Relaxed structures: ScGa3Al2N6

Hydrostatic pressure was applied to ScGa3Al2N6. The atoms and the lattice relaxed at each pressure.

ScGa3Al2N6 (P3m1), at 2 GPa, relaxed in PBE (Quantum ESPRESSO):
{"group": "P3m1", "cell": {"a": 3.217, "c": 15.67}, "sites": [["Al", "1b", "1/3", "2/3", 0.3303], ["Al", "1c", "2/3", "1/3", 0.8403], ["Ga", "1b", "1/3", "2/3", 0.0023], ["Ga", "1c", "2/3", "1/3", 0.1687], ["Ga", "1c", "2/3", "1/3", 0.4927], ["N", "1b", "1/3", "2/3", 0.1285], ["N", "1b", "1/3", "2/3", 0.4519], ["N", "1b", "1/3", "2/3", 0.8036], ["N", "1c", "2/3", "1/3", 0.2952], ["N", "1c", "2/3", "1/3", 0.6175], ["N", "1c", "2/3", "1/3", 0.9619], ["Sc", "1b", "1/3", "2/3", 0.667]]}

ScGa3Al2N6 (P3m1), at 4 GPa, relaxed in PBE (Quantum ESPRESSO):
{"group": "P3m1", "cell": {"a": 3.206, "c": 15.612}, "sites": [["Al", "1b", "1/3", "2/3", 0.3303], ["Al", "1c", "2/3", "1/3", 0.8403], ["Ga", "1b", "1/3", "2/3", 0.0023], ["Ga", "1c", "2/3", "1/3", 0.1687], ["Ga", "1c", "2/3", "1/3", 0.4926], ["N", "1b", "1/3", "2/3", 0.1285], ["N", "1b", "1/3", "2/3", 0.4519], ["N", "1b", "1/3", "2/3", 0.8037], ["N", "1c", "2/3", "1/3", 0.2952], ["N", "1c", "2/3", "1/3", 0.6175], ["N", "1c", "2/3", "1/3", 0.9619], ["Sc", "1b", "1/3", "2/3", 0.6671]]}

ScGa3Al2N6 (P3m1), at 8 GPa, relaxed in PBE (Quantum ESPRESSO):
{"group": "P3m1", "cell": {"a": 3.184, "c": 15.505}, "sites": [["Al", "1b", "1/3", "2/3", 0.3301], ["Al", "1c", "2/3", "1/3", 0.8402], ["Ga", "1b", "1/3", "2/3", 0.0023], ["Ga", "1c", "2/3", "1/3", 0.1687], ["Ga", "1c", "2/3", "1/3", 0.4925], ["N", "1b", "1/3", "2/3", 0.1285], ["N", "1b", "1/3", "2/3", 0.4519], ["N", "1b", "1/3", "2/3", 0.8038], ["N", "1c", "2/3", "1/3", 0.2952], ["N", "1c", "2/3", "1/3", 0.6174], ["N", "1c", "2/3", "1/3", 0.9619], ["Sc", "1b", "1/3", "2/3", 0.6673]]}
